Relaxed structures: Zr4CN3

Films of Zr4CN3 with (11-20) faces were cut to different thicknesses. Each has the bulk's composition, and bare surfaces. The in-plane lattice was held at the bulk's, and all atoms relaxed.

Zr4CN3 (P-3m1), relaxed in PBEsol:
{"group": "P-3m1", "cell": {"a": 3.186, "c": 10.947}, "sites": [["C", "1a", 0, 0, 0], ["N", "1b", 0, 0, 0.5], ["N", "2c", 0, 0, 0.2543], ["Zr", "2d", "1/3", "2/3", 0.3754], ["Zr", "2d", "1/3", "2/3", 0.8765]]}

Zr4CN3 (P-3m1), relaxed in r2SCAN+D3(BJ)-ATM:
{"group": "P-3m1", "cell": {"a": 3.203, "c": 11.023}, "sites": [["C", "1a", 0, 0, 0], ["N", "1b", 0, 0, 0.5], ["N", "2c", 0, 0, 0.2545], ["Zr", "2d", "1/3", "2/3", 0.3758], ["Zr", "2d", "1/3", "2/3", 0.8771]]}

The (11-20) surface of Zr4CN3 (P-3m1), 4.8 Å film, relaxed in r2SCAN:
24
Lattice="11.0459 0 0 0 5.5599 0 0 0 16.1865" pbc="T T F"
Zr 1.386 1.185 6.549
C 0 2.78 6.538
Zr 9.66 4.375 6.549
Zr 6.929 1.282 6.609
N 2.794 2.718 6.633
N 8.252 2.842 6.633
Zr 4.116 4.278 6.609
N 5.523 2.78 6.659
C 0 0 8.093
N 5.523 0 8.093
N 8.244 0.073 8.093
Zr 4.123 1.747 8.093
Zr 9.708 1.816 8.093
Zr 1.338 3.744 8.093
Zr 6.923 3.813 8.093
N 2.802 5.487 8.093
N 5.523 2.78 9.527
Zr 1.386 1.185 9.638
Zr 6.929 1.282 9.578
N 2.794 2.718 9.553
C 0 2.78 9.648
N 8.252 2.842 9.553
Zr 4.116 4.278 9.578
Zr 9.66 4.375 9.638

The (11-20) surface of Zr4CN3 (P-3m1), 4.8 Å film, relaxed in PBEsol:
24
Lattice="10.947 0 0 0 5.519 0 0 0 16.1865" pbc="T T F"
C 0 2.759 6.546
Zr 1.376 1.148 6.551
Zr 6.87 1.254 6.615
N 2.76 2.697 6.639
N 8.187 2.822 6.639
Zr 4.077 4.265 6.615
Zr 9.571 4.371 6.551
N 5.474 2.759 6.662
C 0 0 8.093
N 5.474 0 8.093
N 8.184 0.065 8.093
Zr 4.089 1.729 8.093
Zr 9.616 1.803 8.093
Zr 1.331 3.716 8.093
Zr 6.858 3.79 8.093
N 2.763 5.454 8.093
N 2.76 2.697 9.547
N 5.474 2.759 9.524
N 8.187 2.822 9.547
Zr 1.376 1.148 9.636
Zr 6.87 1.254 9.572
C 0 2.759 9.641
Zr 4.077 4.265 9.572
Zr 9.571 4.371 9.636

The (11-20) surface of Zr4CN3 (P-3m1), 6.4 Å film, relaxed in r2SCAN:
32
Lattice="11.0459 0 0 0 5.5599 0 0 0 17.7798" pbc="T T F"
Zr 1.396 1.177 6.505
Zr 9.65 4.383 6.505
Zr 6.917 1.249 6.6
C 0 2.78 6.602
Zr 4.128 4.31 6.6
N 2.779 2.733 6.743
N 5.523 2.78 6.745
N 8.267 2.827 6.743
C 0 0 7.931
N 5.523 0 7.904
N 8.247 0.037 7.915
N 2.799 5.523 7.915
Zr 4.129 1.764 8.118
Zr 9.715 1.803 8.085
Zr 1.331 3.757 8.085
Zr 6.917 3.796 8.118
Zr 1.331 0.977 9.695
Zr 6.917 1.016 9.662
Zr 4.129 4.544 9.662
Zr 9.715 4.583 9.695
C 0 2.78 9.849
N 2.799 2.743 9.864
N 5.523 2.78 9.876
N 8.247 2.817 9.864
N 5.523 0 11.035
N 8.267 0.047 11.037
N 2.779 5.513 11.037
C 0 0 11.178
Zr 4.128 1.531 11.18
Zr 6.917 4.029 11.18
Zr 9.65 1.603 11.274
Zr 1.396 3.957 11.274

The (11-20) surface of Zr4CN3 (P-3m1), 6.4 Å film, relaxed in PBEsol:
32
Lattice="10.947 0 0 0 5.519 0 0 0 17.7798" pbc="T T F"
Zr 1.384 1.15 6.526
Zr 9.563 4.369 6.526
Zr 6.851 1.221 6.605
C 0 2.759 6.606
Zr 4.096 4.298 6.605
N 2.757 2.728 6.729
N 5.474 2.759 6.74
N 8.19 2.791 6.729
N 5.474 0 7.949
C 0 0 7.95
N 8.177 0.034 7.951
N 2.77 5.485 7.951
Zr 4.091 1.753 8.122
Zr 9.614 1.794 8.095
Zr 1.333 3.725 8.095
Zr 6.856 3.766 8.122
Zr 1.333 0.965 9.685
Zr 6.856 1.006 9.658
Zr 4.091 4.513 9.658
Zr 9.614 4.554 9.685
N 2.77 2.725 9.828
C 0 2.759 9.83
N 5.474 2.759 9.831
N 8.177 2.794 9.828
N 5.474 0 11.039
N 8.19 0.032 11.051
N 2.757 5.487 11.051
C 0 0 11.174
Zr 4.096 1.538 11.175
Zr 6.851 3.981 11.175
Zr 9.563 1.61 11.254
Zr 1.384 3.909 11.254

The (11-20) surface of Zr4CN3 (P-3m1), 8.0 Å film, relaxed in r2SCAN:
40
Lattice="11.0459 0 0 0 5.5599 0 0 0 19.373" pbc="T T F"
Zr 1.414 1.183 6.489
C 0 2.78 6.537
Zr 9.632 4.376 6.489
Zr 6.907 1.227 6.602
Zr 4.139 4.333 6.602
N 2.788 2.744 6.69
N 5.523 2.78 6.704
N 8.258 2.816 6.69
C 0 0 7.966
N 5.523 0 7.977
N 8.253 0.019 7.986
N 2.793 5.541 7.986
Zr 4.134 1.799 8.106
Zr 9.711 1.82 8.054
Zr 1.334 3.74 8.054
Zr 6.912 3.76 8.106
Zr 1.348 0.957 9.687
Zr 6.924 1 9.687
C 0 2.78 9.687
N 2.794 2.758 9.687
N 5.523 2.78 9.687
N 8.252 2.802 9.687
Zr 4.122 4.56 9.687
Zr 9.698 4.603 9.687
Zr 4.134 1.799 11.267
Zr 9.711 1.82 11.319
Zr 1.334 3.74 11.319
Zr 6.912 3.76 11.267
C 0 0 11.407
N 5.523 0 11.396
N 8.253 0.019 11.387
N 2.793 5.541 11.387
N 2.788 2.744 12.683
N 5.523 2.78 12.669
N 8.258 2.816 12.683
Zr 6.907 1.227 12.771
C 0 2.78 12.836
Zr 4.139 4.333 12.771
Zr 1.414 1.183 12.884
Zr 9.632 4.376 12.884

The (11-20) surface of Zr4CN3 (P-3m1), 8.0 Å film, relaxed in PBEsol:
40
Lattice="10.947 0 0 0 5.519 0 0 0 19.373" pbc="T T F"
Zr 1.4 1.151 6.524
Zr 9.547 4.368 6.524
Zr 6.843 1.203 6.615
C 0 2.759 6.558
Zr 4.104 4.316 6.615
N 2.768 2.733 6.692
N 5.474 2.759 6.714
N 8.179 2.786 6.692
C 0 0 7.983
N 5.474 0 8.025
N 8.182 0.016 8.013
N 2.765 5.503 8.013
Zr 4.096 1.782 8.116
Zr 9.613 1.809 8.071
Zr 1.334 3.71 8.071
Zr 6.851 3.737 8.116
Zr 1.346 0.944 9.687
Zr 6.863 0.982 9.687
N 2.766 2.735 9.687
C 0 2.759 9.687
N 5.474 2.759 9.687
N 8.181 2.784 9.687
Zr 4.084 4.537 9.687
Zr 9.601 4.575 9.687
N 5.474 0 11.348
Zr 4.096 1.782 11.257
Zr 9.613 1.809 11.302
Zr 1.334 3.71 11.302
Zr 6.851 3.737 11.257
C 0 0 11.39
N 8.182 0.016 11.36
N 2.765 5.503 11.36
N 2.768 2.733 12.681
N 5.474 2.759 12.659
N 8.179 2.786 12.681
Zr 1.4 1.151 12.849
Zr 6.843 1.203 12.758
C 0 2.759 12.815
Zr 4.104 4.316 12.758
Zr 9.547 4.368 12.849

The (11-20) surface of Zr4CN3 (P-3m1), 8.0 Å film, relaxed in r2SCAN+D3(BJ)-ATM:
40
Lattice="11.0226 0 0 0 5.5474 0 0 0 19.373" pbc="T T F"
Zr 1.412 1.176 6.492
C 0 2.774 6.54
Zr 9.611 4.371 6.492
Zr 6.892 1.221 6.604
Zr 4.13 4.326 6.604
N 2.782 2.737 6.691
N 5.511 2.774 6.705
N 8.24 2.81 6.691
C 0 0 7.97
N 5.511 0 7.983
N 8.236 0.018 7.991
N 2.786 5.529 7.991
Zr 4.126 1.797 8.109
Zr 9.69 1.816 8.058
Zr 1.333 3.731 8.058
Zr 6.897 3.751 8.109
Zr 1.346 0.953 9.687
Zr 6.909 0.994 9.687
C 0 2.774 9.687
N 2.787 2.753 9.687
N 5.511 2.774 9.687
N 8.235 2.795 9.687
Zr 4.114 4.554 9.687
Zr 9.677 4.594 9.687
Zr 4.126 1.797 11.264
Zr 9.69 1.816 11.315
Zr 1.333 3.731 11.315
Zr 6.897 3.751 11.264
C 0 0 11.403
N 5.511 0 11.39
N 8.236 0.018 11.382
N 2.786 5.529 11.382
N 2.782 2.737 12.682
N 5.511 2.774 12.668
N 8.24 2.81 12.682
Zr 6.892 1.221 12.769
C 0 2.774 12.833
Zr 4.13 4.326 12.769
Zr 1.412 1.176 12.881
Zr 9.611 4.371 12.881
